Relaxed structures: PbBi6Te10

In PbBi6Te10, every Te atom was replaced by S or Se. Each began in the structure of PbBi6Te10, and the atoms and the lattice relaxed within its symmetry.

PbBi6Te10 (R-3m), relaxed in PBE+D3(BJ) (VASP):
{"group": "R-3m", "cell": {"a": 4.405, "c": 102.158}, "sites": [["Bi", "6c", 0, 0, 0.2355], ["Bi", "6c", 0, 0, 0.2945], ["Bi", "6c", 0, 0, 0.4705], ["Pb", "3a", 0, 0, 0], ["Te", "6c", 0, 0, 0.0556], ["Te", "6c", 0, 0, 0.1175], ["Te", "6c", 0, 0, 0.1792], ["Te", "6c", 0, 0, 0.3524], ["Te", "6c", 0, 0, 0.4143]]}
